Triclinic Ba2Sr2Ti2Se7S from first principles

Ba2Sr2Ti2Se7S was modelled from BaSrTiS4 (P21/m) by replacing 87.5% of the S by Se in an ordered pattern.

Method
The geometry is from HSE06 (420 eV cutoff). Values from r2SCAN and the machine-learned potential MACE-MPA-0 follow a separate relaxation.

Computing times, on virtual CPUs of a shared AMD EPYC server
Method | k-points | One run
HSE06 | 3×3×2 | 1.9 min on 2 CPUs
r2SCAN | 4×4×3 | 94 s on 2 CPUs
MACE-MPA-0 | n/a | under 1 s on 1 CPU
One run is the wall time to compute the 14-atom cell from scratch, at fixed geometry with those k-points, plus any analysis of its bands, orbitals and charges, which differs between methods. Semilocal runs correct the energies, forces and stresses of HSE06 for a coarse k-mesh, and a single run's time leaves them out.

The formation energy's elemental references include the S8 molecule. The HSE06 k-mesh is coarse, which can put its gap about 0.05 eV off.

Structure
The crystal is triclinic (P1). Its primitive cell in POSCAR format:
Ba2Sr2Ti2Se7S
1.0
7.1067 -0.1018 0.0121
-0.1002 7.0269 -0.035
-2.7762 -0.0025 8.4752
Se S Ti Sr Ba
7 1 2 2 2
Direct
0.9046 0.7388 0.0783
0.0934 0.2612 0.9233
0.9227 0.7514 0.6364
0.081 0.2516 0.3645
0.4949 0.4916 0.7451
0.5033 0.0044 0.7562
0.4991 0.9963 0.2448
0.4924 0.5004 0.2484
0.7263 0.7514 0.8088
0.2775 0.2533 0.1915
0.2803 0.7278 0.9536
0.7218 0.2708 0.0524
0.2368 0.7452 0.4311
0.766 0.2559 0.5656

Properties
Method | Band gap (eV) | Formation energy (eV/atom) | Volume per atom (Å³) | Bulk modulus (GPa)
HSE06 | 2.68 | −1.878 | 30.24 | n/a
r2SCAN | 2.10 | −1.960 | 30.25 | n/a
MACE-MPA-0 | n/a | −1.684 | 31.57 | 22

Stability
At 0 K, HSE06 finds no imaginary vibration at the zone centre, though PBEsol in a DFT program finds a vibration that is very soft or unstable.